Crystal record: K2AuH5 (I4mm)

This crystal was built from Cs2AuH5 (I4mm) by replacing Cs by K.

Method
The geometry is from r2SCAN (our DFT code, 500 eV cutoff) under symmetry constraints. Single-point runs followed with the hybrid HSE06 (VASP) and PBEsol+SOC (VASP). Values from PBEsol (our DFT code) follow a separate relaxation.

Computing times, on virtual CPUs of a shared AMD EPYC server
Method | k-points | One run
r2SCAN (our DFT code) | 5×5×5 | 29 s on 1 CPU
PBEsol (our DFT code) | 5×5×5 | 18 s on 1 CPU
PBEsol+SOC (VASP) | 5×5×5 | not given
rSCAN (Quantum ESPRESSO) | 5×5×5 | not given
MGGAC (VASP) | 5×5×5 | not given
HISS (our DFT code) | 3×3×3 | 24 s on 1 CPU
HSE06 (VASP) | 3×3×3 | not given
RPA@r2SCAN (VASP) | n/a | not given
One run is the wall time to compute the 8-atom cell from scratch, at fixed geometry with those k-points, plus any analysis of its bands, orbitals and charges, which differs between methods. The RPA's time for a cell covers about twenty starts of its program, on the primitive cell and several k-meshes, which count as one run.

Properties
Property | Method and value
Band gap (eV) | r2SCAN gives 1.90, HSE06 gives 2.51, PBEsol gives 1.59, PBEsol+SOC gives 1.62
Formation energy (eV/atom) | r2SCAN gives −0.216, PBEsol gives −0.202
Volume per atom (Å³) | r2SCAN gives 17.21, PBEsol gives 16.87
Mean static permittivity | r2SCAN gives 5.9, PBEsol gives 6.4
Bulk modulus (GPa) | PBEsol gives 15
Harmonic-mean electron mass (m_e) | r2SCAN gives 0.725, PBEsol gives 0.770, PBEsol+SOC gives 0.759
Harmonic-mean hole mass (m_e) | PBEsol gives 1.99, PBEsol+SOC gives 2.05
Mean electronic permittivity | r2SCAN gives 3.10, PBEsol gives 3.46
Shear modulus (GPa) | PBEsol gives 8
Debye temperature from elasticity (K) | PBEsol gives 198
Highest TO phonon at Γ (cm⁻¹) | r2SCAN gives 2077, PBEsol gives 2027

In r2SCAN the gap is indirect.

Stability
At 0 K, r2SCAN finds no imaginary vibration at the zone centre, though the machine-learned potential PET-OMAD-S finds it unstable against strain. The RPA's numerical error is about 5 meV per atom in a crystal with a clear gap and 15 in one without, or at times three times that, so it doesn't resolve smaller differences. In RPA@r2SCAN (VASP), at the r2SCAN geometry, this crystal's formation energy from the elements is −0.124 eV/atom.

Structure
Tetragonal, I4mm (No. 107), with a = 5.676 Å, c = 8.548 Å
H 2a (0, 0, 0.017), 8c (0.203, 0.203, 0.258)
K 4b (0, 1/2, 0.500)
Au 2a (0, 0, 0.241)